Crystal record: Nb2Cu3 (I4/mmm)

The starting structure is that of Ti2Cu3 (I4/mmm), with Ti replaced by Nb.

The geometry is from r2SCAN (VASP, 500 eV cutoff) under symmetry constraints. Values from PBEsol (VASP) and the machine-learned potential PET-OMat-S follow a separate relaxation.

Computing times, on virtual CPUs of a shared AMD EPYC server
Method | k-points | One run
r2SCAN (VASP) | 12×12×12 | not given
r2SCAN (GPAW) | 12×12×12 | 15 min on 8 CPUs
PBEsol (VASP) | 12×12×12 | not given
revTPSS (VASP) | 12×12×12 | not given
v2-sregTM (VASP) | 12×12×12 | not given
RPA@PBEsol (VASP) | n/a | not given
PET-OMat-S | n/a | under 1 s on 1 CPU
PBEsol+DMFT (w2dynamics) | 14×14×14 | not given
One run is the wall time to compute the 5-atom cell from scratch, at fixed geometry with those k-points, plus any analysis of its bands, orbitals and charges, which differs between methods. The RPA's time for a cell covers about twenty starts of its program, on the primitive cell and several k-meshes, which count as one run. DMFT's k-points and times are for primitive cells, which can have fewer atoms, and one run covers its bands and all the iterations of its loop.

A machine-learned potential finds that this structure, once disturbed, distorts and gains at least 38 meV per atom. The density of states is a broadened average over interpolated bands, and can be 20% or more from the value at the Fermi level itself.

Formation energy (eV/atom): r2SCAN gives 0.160, PBEsol gives 0.163, PET-OMat-S gives 0.157
Volume per atom (Å³): r2SCAN gives 14.30, PBEsol gives 14.04, PET-OMat-S gives 14.66
Density of states at E_F (states/eV per atom): r2SCAN gives 0.61, PBEsol gives 0.67

It has no band gap in r2SCAN, and the states at the Fermi level are mainly Nb d and Cu d. Dynamical mean-field theory (PBEsol+DMFT in w2dynamics; U = 3 eV and J = 0.48 eV on Nb d) describes the paramagnet at 600 K. Such results depend on U and J. The paramagnet is a Fermi liquid. It has a mass enhancement of 1.1 and no large unscreened d moment.

At 0 K, PET-OMat-S finds it unstable against strain. In r2SCAN it is unstable against its elements. The RPA's numerical error is about 5 meV per atom in a crystal with a clear gap and 15 in one without (40 in a magnetic metal), or at times three times that, so it doesn't resolve smaller differences. In RPA@PBEsol (VASP), at the r2SCAN geometry and so with some strain energy, this crystal's formation energy from the elements is 0.140 eV/atom.

The crystal is tetragonal (I4/mmm). Its primitive cell in extended XYZ format, in Å:
5
Lattice="0 -3.1267 0 -3.1267 0 0 1.5633 -1.5633 -7.3137" pbc="T T T"
Cu 0 -3.127 -3.058
Cu -1.563 -1.563 -4.256
Cu 0 0 0
Nb 0 -3.127 -5.807
Nb -1.563 -1.563 -1.506